Relaxed structures: Sr2ZrSnO6

Biaxial strain was applied to Sr2ZrSnO6 in the (110) plane. Positive strain is tensile. The atoms and the rest of the lattice relaxed, so that the only stress is the imposed one.

Sr2ZrSnO6 (I4/m), -2% biaxial strain in the (110) plane, relaxed in PBEsol (GPAW):
{"group": "C2/m", "cell": {"a": 7.917, "b": 8.079, "c": 5.691, "beta": 134.04}, "sites": [["O", "4g", 0, 0.2489, 0], ["O", "4i", 0.1928, 0, 0.8887], ["O", "4i", 0.1983, 0.5, 0.5008], ["Sn", "2a", 0, 0, 0], ["Sr", "4h", 0, 0.2485, 0.5], ["Zr", "2b", 0, 0.5, 0]]}

Sr2ZrSnO6 (I4/m), -1% biaxial strain in the (110) plane, relaxed in PBEsol (GPAW):
{"group": "C2/m", "cell": {"a": 7.997, "b": 8.161, "c": 5.699, "beta": 134.54}, "sites": [["O", "4g", 0, 0.2491, 0], ["O", "4i", 0.1942, 0, 0.891], ["O", "4i", 0.1979, 0.5, 0.5015], ["Sn", "2a", 0, 0, 0], ["Sr", "4h", 0, 0.2493, 0.5], ["Zr", "2b", 0, 0.5, 0]]}

Sr2ZrSnO6 (I4/m), +1% biaxial strain in the (110) plane, relaxed in PBEsol (GPAW):
{"group": "C2/m", "cell": {"a": 8.025, "b": 8.326, "c": 5.721, "beta": 134.52}, "sites": [["O", "4g", 0, 0.2495, 0], ["O", "4i", 0.1944, 0, 0.8914], ["O", "4i", 0.198, 0.5, 0.5014], ["Sn", "2a", 0, 0, 0], ["Sr", "4h", 0, 0.2492, 0.5], ["Zr", "2b", 0, 0.5, 0]]}

Sr2ZrSnO6 (I4/m), +2% biaxial strain in the (110) plane, relaxed in PBEsol (GPAW):
{"group": "C2/m", "cell": {"a": 7.981, "b": 8.408, "c": 5.734, "beta": 134.07}, "sites": [["O", "4g", 0, 0.2497, 0], ["O", "4i", 0.1934, 0, 0.8901], ["O", "4i", 0.1984, 0.5, 0.5007], ["Sn", "2a", 0, 0, 0], ["Sr", "4h", 0, 0.2485, 0.5], ["Zr", "2b", 0, 0.5, 0]]}

Sr2ZrSnO6 (I4/m), +2% biaxial strain in the (110) plane, other dimensions held, relaxed in PBEsol (GPAW):
{"group": "C2/m", "cell": {"a": 8.078, "b": 8.408, "c": 5.769, "beta": 134.43}, "sites": [["O", "4g", 0, 0.2497, 0], ["O", "4i", 0.1989, 0, 0.499], ["O", "4i", 0.199, 0.5, 0.8953], ["Sn", "2a", 0, 0, 0], ["Sr", "4h", 0, 0.2509, 0.5], ["Zr", "2b", 0, 0.5, 0]]}
